Crystal record: BaLaZn2Sb2 (P-3m1)

This crystal was derived from BaLaPd2Sb2 (P-3m1) by replacing Pd by Zn.

How was it computed?
Our DFT code relaxed the cell in r2SCAN, with our DFT code's soft PAW datasets, plane waves to 500 eV, Gaussian smearing of 0.1 eV. A copy was also relaxed with PBEsol (our DFT code).

Computing times, on virtual CPUs of a shared AMD EPYC server
Method | k-points | One run
r2SCAN (our DFT code) | 9×9×4 | 42 s on 1 CPU
PBEsol (our DFT code) | 9×9×4 | 31 s on 1 CPU
rSCAN (GPAW) | 9×9×4 | not given
HSE06 (our DFT code) | 7×7×3 | 90 s on 2 CPUs
One run is the wall time to compute the 6-atom cell from scratch, at fixed geometry with those k-points, plus any analysis of its bands, orbitals and charges, which differs between methods.

The plasma energy is the unscreened one, from the bands' slopes on the Fermi surface, which was sampled on a fine grid of its own, and not on the k-mesh. It is not the plasmon's energy, which is shifted by transitions between bands. Among metals that have been measured, Drude fits to optical data mostly come within 10% of such values for simple and noble metals. They are up to about 40% lower for transition metals and their compounds, and lower still for strongly correlated ones. The mean over directions is a root mean square. The resistivity is only the part that phonons cause in a perfect, ordered crystal, by the Boltzmann equation with harmonic phonons and no thermal expansion. In tests, half of 74 compounds measured 1.1 to 2 times r2SCAN's value, or 1.2 to 2.1 times PBEsol's, in part from their defects. A quarter measured more, carbides often several times as much, and a few about a third less than was computed. With a mean free path under about 3 nm a real metal's resistivity begins to saturate. That is left out, and may be why PBEsol puts titanium's and vanadium's about 25% high. Vanadium's is 60% high in r2SCAN, which makes its coupling too strong. The mean over directions is the inverse of the mean conductivity, and is near a polycrystal's value.

Where are the atoms?
The crystal is trigonal (P-3m1). Its primitive cell in POSCAR format:
BaLaZn2Sb2
1.0
4.475 0 0
-2.2375 3.8754 0
0 0 9.8966
Zn Sb Ba La
2 2 1 1
Direct
0.3333 0.6667 0.318
0.6667 0.3333 0.682
0.3333 0.6667 0.7569
0.6667 0.3333 0.2431
0 0 0
0 0 0.5

What does the calculation predict?
Property | r2SCAN | PBEsol
Formation energy (eV/atom) | −0.830 | −0.711
Volume per atom (Å³) | 28.61 | 27.34
Resistivity from phonons at 300 K (mean over directions), in μΩ cm | 102 | 87
Drude plasma energy (mean over directions), in eV | 2.92 | 2.94

It has no band gap in r2SCAN. It has none in HSE06 either.

What is known of its stability?
At 0 K, r2SCAN finds no imaginary vibration in a supercell of 108 atoms.